Relaxed structures: Zr3Pd2Zn7

In Zr3Pd2Zn7, one Zr atom in 9 (15-fold site) was replaced by Y or W. All runs used one cell of 36 atoms, in which the atoms and the lattice relaxed.

Zr3Pd2Zn7 (C2/m), relaxed in r2SCAN:
{"group": "C2/m", "cell": {"a": 8.952, "b": 5.168, "c": 8.891, "beta": 109.65}, "sites": [["Pd", "4i", 0.1656, 0.5, 0.9965], ["Zn", "2d", 0, 0.5, 0.5], ["Zn", "4i", 0.0874, 0.5, 0.2536], ["Zn", "8j", 0.167, 0.2458, 0.7464], ["Zr", "2a", 0, 0, 0], ["Zr", "4i", 0.1431, 0, 0.4295]]}

Zr3Pd2Zn7 (C2/m), relaxed in PBEsol:
{"group": "C2/m", "cell": {"a": 8.881, "b": 5.127, "c": 8.838, "beta": 109.58}, "sites": [["Pd", "4i", 0.1655, 0.5, 0.9965], ["Zn", "2d", 0, 0.5, 0.5], ["Zn", "4i", 0.0875, 0.5, 0.254], ["Zn", "8j", 0.1667, 0.2458, 0.7459], ["Zr", "2a", 0, 0, 0], ["Zr", "4i", 0.1439, 0, 0.4318]]}

Zr3Pd2Zn7 (C2/m), relaxed in HSE06:
{"group": "C2/m", "cell": {"a": 9.02, "b": 5.205, "c": 8.943, "beta": 109.7}, "sites": [["Pd", "4i", 0.1656, 0.5, 0.9966], ["Zn", "2d", 0, 0.5, 0.5], ["Zn", "4i", 0.0872, 0.5, 0.2527], ["Zn", "8j", 0.1674, 0.2457, 0.7472], ["Zr", "2a", 0, 0, 0], ["Zr", "4i", 0.1433, 0, 0.4302]]}

Y substituting for Zr (15-fold site) in Zr3Pd2Zn7 (C2/m), 1 in 9, relaxed in r2SCAN:
36
Lattice="-2.5879 -1.4941 -8.4255 0.0013 8.9779 -0.0028 7.7758 -4.4878 -0.0028" pbc="T T T"
Pd 5.19 -3.004 -8.382
Pd -0.04 -0.023 -8.426
Pd 2.621 1.513 -8.365
Pd -0.006 5.997 -8.382
Zn 3.795 -3.617 -6.312
Zn 0.162 -1.473 -6.31
Zn 5.19 -1.471 -6.271
Zn 3.832 0.59 -6.305
Zn 1.278 0.738 -6.273
Zn -1.195 0.877 -6.31
Zn 2.427 3.023 -6.305
Zn -1.235 5.095 -6.312
Zn 1.321 5.231 -6.271
Y 5.176 2.988 -5.121
Zr 2.608 -1.508 -4.719
Zr -0.002 3.012 -4.719
Zn 5.188 -2.977 -4.202
Zn 2.579 1.489 -4.205
Zn 0.016 5.982 -4.202
Zr -0.033 -0.019 -3.619
Zr 5.181 0.044 -3.582
Zr 2.628 4.465 -3.582
Zn 3.89 -2.211 -2.091
Zn 6.488 -2.2 -2.132
Zn 2.562 -0.027 -2.131
Zn 1.258 2.232 -2.131
Zn 3.896 2.25 -2.061
Zn 6.463 2.26 -2.118
Zn 0.03 4.474 -2.091
Zn 5.188 4.467 -2.118
Zn 1.339 6.719 -2.132
Zr 0.005 0.003 -0.317
Pd 5.219 -3.004 -0.003
Zr 5.189 0.001 -0.023
Zr 2.596 4.493 -0.023
Pd 0.008 6.021 -0.003

Y substituting for Zr (15-fold site) in Zr3Pd2Zn7 (C2/m), 1 in 9, relaxed in PBEsol:
36
Lattice="-2.5699 -1.4838 -8.367 0.0012 8.9097 -0.0016 7.7166 -4.4539 -0.0016" pbc="T T T"
Pd 5.147 -2.971 -8.325
Pd 2.587 1.494 -8.316
Pd 0 5.943 -8.325
Zn 3.782 -3.617 -6.26
Zn 0.127 -1.464 -6.26
Zn 3.816 0.619 -6.255
Zn -1.204 0.842 -6.26
Zn 2.444 2.996 -6.255
Zn -1.242 5.084 -6.26
Zn 5.148 -1.458 -6.226
Zn 1.265 0.73 -6.228
Zn 1.312 5.187 -6.226
Y 5.138 2.967 -4.973
Zr 2.584 -1.493 -4.686
Zr -0.001 2.984 -4.686
Zn 5.149 -2.952 -4.173
Zn 2.555 1.475 -4.175
Zn 0.018 5.935 -4.173
Zr -0.011 -0.006 -3.594
Zr 5.143 0.016 -3.572
Zr 2.585 4.446 -3.572
Zn 3.854 -2.203 -2.091
Zn 6.445 -2.197 -2.116
Zn 2.554 -0.026 -2.115
Zn 1.254 2.225 -2.115
Zn 3.869 2.234 -2.076
Zn 6.412 2.242 -2.11
Zn 0.019 4.439 -2.091
Zn 5.148 4.433 -2.11
Zn 1.32 6.68 -2.116
Zr -0.001 0 -0.268
Pd 5.169 -2.978 -0.006
Zr 5.147 0.005 -0.041
Pd 2.541 1.467 -0.005
Zr 2.578 4.455 -0.041
Pd 0.005 5.965 -0.006

Y substituting for Zr (15-fold site) in Zr3Pd2Zn7 (C2/m), 1 in 9, relaxed in HSE06:
36
Lattice="-2.6003 -1.5013 -8.5001 -0.0015 9.0371 -0.0048 7.8256 -4.5198 -0.0048" pbc="T T T"
Pd 2.665 -4.528 -8.498
Pd 5.227 -3.03 -8.456
Pd -0.063 -0.036 -8.489
Pd -2.589 4.571 -8.498
Pd -0.011 6.042 -8.456
Pd 2.646 1.528 -8.428
Zn 3.802 -3.605 -6.384
Zn 0.214 -1.482 -6.378
Zn 3.837 0.553 -6.376
Zn -1.177 0.927 -6.378
Zn 2.398 3.047 -6.376
Zn -1.221 5.095 -6.384
Zn 5.225 -1.483 -6.332
Zn 1.289 0.744 -6.333
Zn 1.329 5.267 -6.332
Y 5.213 3.01 -5.313
Zr 2.634 -1.527 -4.726
Zr -0.006 3.045 -4.726
Zn 5.225 -3.002 -4.239
Zn 2.602 1.503 -4.244
Zn 0.013 6.026 -4.239
Zr -0.054 -0.031 -3.665
Zr 5.207 0.082 -3.617
Zr 2.674 4.468 -3.617
Zn 3.918 -2.225 -2.089
Zn 6.523 -2.202 -2.147
Zn 2.573 -0.029 -2.141
Zn 1.261 2.242 -2.141
Zn 6.504 2.275 -2.116
Zn 0.032 4.506 -2.089
Zn 5.222 4.496 -2.116
Zn 1.355 6.75 -2.147
Zn 3.912 2.258 -2.027
Zr 0.011 0.006 -0.358
Zr 5.223 -0.011 -0.034
Zr 2.602 4.529 -0.034

W substituting for Zr (15-fold site) in Zr3Pd2Zn7 (C2/m), 1 in 9, relaxed in r2SCAN:
36
Lattice="-2.5769 -1.4878 -8.3547 -0.001 8.9025 0.0046 7.7093 -4.4521 0.0046" pbc="T T T"
Pd -0.021 -2.956 -8.331
Pd -2.571 1.459 -8.331
Pd 2.589 1.495 -8.328
Zr 5.137 2.966 -7.88
Zn 5.128 -1.46 -6.251
Zn 1.261 0.728 -6.253
Zn 1.3 5.171 -6.251
Zn 3.844 -3.747 -6.214
Zn -0.044 -1.465 -6.205
Zn -1.291 0.694 -6.205
Zn 3.896 0.767 -6.199
Zn 2.612 2.991 -6.199
Zn -1.323 5.202 -6.214
Zr 2.547 -1.472 -4.768
Zr -0.001 2.942 -4.768
W 5.154 2.976 -4.743
Zn 5.123 -2.985 -4.179
Zn 2.589 1.495 -4.178
Zn -0.024 5.93 -4.179
Zr -0.11 -0.063 -3.654
Zr 5.142 0.092 -3.646
Zr 2.651 4.407 -3.646
Zn 3.835 -2.203 -2.135
Zn 6.433 -2.19 -2.131
Zn 2.575 -0.029 -2.135
Zn 1.262 2.245 -2.135
Zn 3.878 2.239 -2.132
Zn 6.376 2.216 -2.132
Zn 0.009 4.423 -2.135
Zn 5.107 4.414 -2.132
Zn 1.32 6.666 -2.131
Zr 5.145 -0.012 -0.051
Zr 2.562 4.462 -0.051
Pd 5.15 -2.979 -0.044
Pd 2.561 1.479 -0.038
Pd -0.005 5.95 -0.044

W substituting for Zr (15-fold site) in Zr3Pd2Zn7 (C2/m), 1 in 9, relaxed in PBEsol:
36
Lattice="-2.5538 -1.4744 -8.3068 -0.0009 8.8343 0.0024 7.6503 -4.4179 0.0024" pbc="T T T"
Pd 5.101 -2.963 -8.281
Pd 2.566 1.482 -8.287
Pd -0.016 5.9 -8.281
Zr 5.1 2.945 -7.887
Zn 3.817 -3.722 -6.18
Zn -0.043 -1.451 -6.172
Zn 5.09 -1.448 -6.209
Zn -1.278 0.689 -6.172
Zn 1.254 0.724 -6.209
Zn 3.868 0.763 -6.17
Zn 2.595 2.969 -6.17
Zn 1.291 5.132 -6.209
Zn -1.315 5.167 -6.18
Zr 2.533 -1.464 -4.728
Zr -0.001 2.925 -4.728
W 5.117 2.954 -4.702
Zn 5.087 -2.967 -4.159
Zn 2.573 1.486 -4.157
Zn -0.026 5.889 -4.159
Zr -0.091 -0.052 -3.638
Zr 5.102 0.08 -3.633
Zr 2.621 4.379 -3.633
Zn 3.805 -2.188 -2.127
Zn 6.386 -2.179 -2.122
Zn 2.554 -0.027 -2.124
Zn 1.254 2.225 -2.124
Zn 3.852 2.224 -2.134
Zn 6.334 2.206 -2.13
Zn 0.007 4.389 -2.127
Zn 5.078 4.383 -2.13
Zn 1.306 6.62 -2.122
Pd 5.104 -2.953 -0.045
Zr 5.105 -0.008 -0.031
Pd 2.552 1.473 -0.041
Zr 2.546 4.425 -0.031
Pd -0.005 5.897 -0.045

W substituting for Zr (15-fold site) in Zr3Pd2Zn7 (C2/m), 1 in 9, relaxed in HSE06:
36
Lattice="-2.6026 -1.5026 -8.4161 -0.0009 8.9613 0.0099 7.7603 -4.4814 0.0099" pbc="T T T"
Pd -0.018 -2.982 -8.388
Pd -2.592 1.475 -8.388
Pd 2.601 1.502 -8.379
Zr 5.171 2.985 -7.922
Zn 3.863 -3.767 -6.27
Zn -0.048 -1.482 -6.259
Zn 5.156 -1.467 -6.291
Zn -1.307 0.7 -6.259
Zn 1.262 0.728 -6.303
Zn -1.331 5.229 -6.27
Zn 1.307 5.199 -6.291
Zn 3.917 0.77 -6.245
Zn 2.626 3.007 -6.245
Zr 2.554 -1.476 -4.781
Zr -0.001 2.95 -4.781
W 5.183 2.993 -4.784
Zn 5.15 -3.005 -4.204
Zn 2.603 1.503 -4.202
Zn -0.027 5.963 -4.204
Zr -0.145 -0.083 -3.712
Zr 5.175 0.113 -3.686
Zr 2.685 4.426 -3.686
Zn 3.858 -2.218 -2.138
Zn 6.475 -2.208 -2.127
Zn 2.582 -0.033 -2.135
Zn 6.408 2.219 -2.125
Zn 1.262 2.253 -2.135
Zn 3.898 2.251 -2.126
Zn 0.008 4.45 -2.138
Zn 5.126 4.44 -2.125
Zn 1.325 6.712 -2.127
Pd 5.183 -2.999 -0.04
Zr 5.185 -0.022 -0.046
Pd 2.58 1.49 -0.033
Zr 2.573 4.501 -0.046
Pd -0.006 5.988 -0.04
